Computed properties of V3Mn3Pb2 (Pm)

This crystal was derived from V3Mn3Sn2 (Pm; itself made from Mn3Sn by substitution) by replacing Sn by Pb.

Method
Structure relaxed by PBEsol in a DFT program. Relaxed separately: the machine-learned potential MACE-MPA-0.

Computing times, on virtual CPUs of a shared Intel Xeon (Granite Rapids) server
Method | k-points | One run
PBEsol | 7×8×7 | 92 s on 12 CPUs
r2SCAN | 7×8×7 | 2.2 min on 8 CPUs
MACE-MPA-0 | n/a | under 1 s on 1 CPU
One run is the wall time to compute the 8-atom cell from scratch, at fixed geometry with those k-points, plus any analysis of its bands, orbitals and charges, which differs between methods.

The density of states is a broadened average over interpolated bands, and can be 20% or more from the value at the Fermi level itself. The formation energy's elemental references include antiferromagnetic fcc Mn. Bulk V3Mn3Pb2 was computed with parallel spins. At its relaxed geometry under PBEsol, the lower of two antiparallel starts ends within 15 meV per magnetic atom, so the true order is left open.

Structure
data_V3Mn3Pb2
_symmetry_space_group_name_H-M 'Pm'
_symmetry_Int_Tables_number 6
_cell_length_a 5.505
_cell_length_b 4.308
_cell_length_c 5.601
_cell_angle_alpha 90
_cell_angle_beta 116.12
_cell_angle_gamma 90
loop_
_atom_site_label
_atom_site_fract_x
_atom_site_fract_y
_atom_site_fract_z
V1 0.8746 0 0.1168
V2 0.3244 0 0.1503
V3 0.1147 0.5 0.878
Mn1 0.8502 0 0.7039
Mn2 0.1539 0.5 0.2886
Mn3 0.675 0.5 0.8577
Pb1 0.6836 0.5 0.3531
Pb2 0.3236 0 0.6516

Properties
Property | PBEsol | MACE-MPA-0
Formation energy (eV/atom) | 0.218 | 0.251
Spin moment per atom (μB) | 0.50 | n/a
Volume per atom (Å³) | 14.91 | 16.14
Bulk modulus (GPa) | n/a | 82
Density of states at E_F (states/eV per atom) | 0.83 | n/a

It has no band gap in PBEsol, and the states at the Fermi level are mainly Mn d and V d.

Stability
At 0 K, MACE-MPA-0 finds no imaginary vibration in a supercell of 64 atoms. In PBEsol it is unstable against its elements.